Orthorhombic PdSnIn2 from first principles

PdSnIn2 was modelled from AuSnSb2 (P2/m) by replacing Au by Pd, then replacing Sb by In.

Method
r2SCAN: meta-GGA DFT (our DFT code), gave the structure
HSE06: hybrid DFT (our DFT code), relaxed for itself
PBEsol: plane-wave DFT (our DFT code), relaxed for itself
PET-OMat-S: machine-learned potential, relaxed for itself

Computing times, on virtual CPUs of a shared AMD EPYC server
Method | k-points | One run
r2SCAN (our DFT code) | 8×10×8 | 51 s on 1 CPU
r2SCAN (VASP) | 8×10×8 | not given
PBEsol (our DFT code) | 8×10×8 | 33 s on 1 CPU
r2SCAN-L (VASP) | 8×10×8 | not given
r2SCAN+SOC (our DFT code) | 8×10×8 | 50 s on 2 CPUs
HSE06 (our DFT code) | 7×8×7 | 37 s on 4 CPUs
PET-OMat-S | n/a | under 1 s on 1 CPU
One run is the wall time to compute the 4-atom cell from scratch, at fixed geometry with those k-points, plus any analysis of its bands, orbitals and charges, which differs between methods.

The cell's proportions changed by 74% as it relaxed. A machine-learned potential finds that this structure, once disturbed, distorts and gains at least 90 meV per atom. The Fermi velocity is from interpolated bands, which at times puts it 10 to 20% too low. HSE06 tends to make a metal's bands too wide and its moments too large, so a GGA is often nearer to measurement. The density of states is a broadened average over interpolated bands, and can be 20% or more from the value at the Fermi level itself.

Structure
The crystal is orthorhombic, Cmmm (No. 65), with a = 5.194 Å, b = 11.639 Å, c = 3.336 Å. Its sites are Sn 2b (0, 1/2, 0); In 4j (0, 0.1855, 1/2); Pd 2a (0, 0, 0).

Properties
Formation energy (eV/atom): r2SCAN gives −0.120, HSE06 gives −0.191, PBEsol gives −0.128, PET-OMat-S gives −0.132
Volume per atom (Å³): r2SCAN gives 25.21, HSE06 gives 24.77, PBEsol gives 23.77, PET-OMat-S gives 25.68
Density of states at E_F (states/eV per atom): r2SCAN gives 0.49, HSE06 gives 0.38, PBEsol gives 0.53
Highest phonon at Γ (cm⁻¹): r2SCAN gives 215, HSE06 gives 199, PBEsol gives 181, PET-OMat-S gives 191
Mean Fermi velocity (10⁵ m/s): r2SCAN gives 8.0, HSE06 gives 9.0, PBEsol gives 8.0

It has no band gap in r2SCAN. It has none in HSE06 either.

Stability
At 0 K, r2SCAN finds it unstable, with imaginary vibration at the zone centre (down to 47i cm⁻¹).